Relaxed structures: CoNi2Si6

In CoNi2Si6, a fraction x of the Si atoms was replaced by Ge. Every composition used one cell of 9 atoms with 6 of these sites, and the atoms and the lattice relaxed.

CoNi2Ge6 (Immm), relaxed in PBE (VASP):
{"group": "Immm", "cell": {"a": 4.05, "b": 5.721, "c": 12.132}, "sites": [["Co", "2a", 0, 0, 0], ["Ge", "4h", 0, 0.2528, 0.5], ["Ge", "8l", 0, 0.2499, 0.1651], ["Ni", "4i", 0, 0, 0.3328]]}
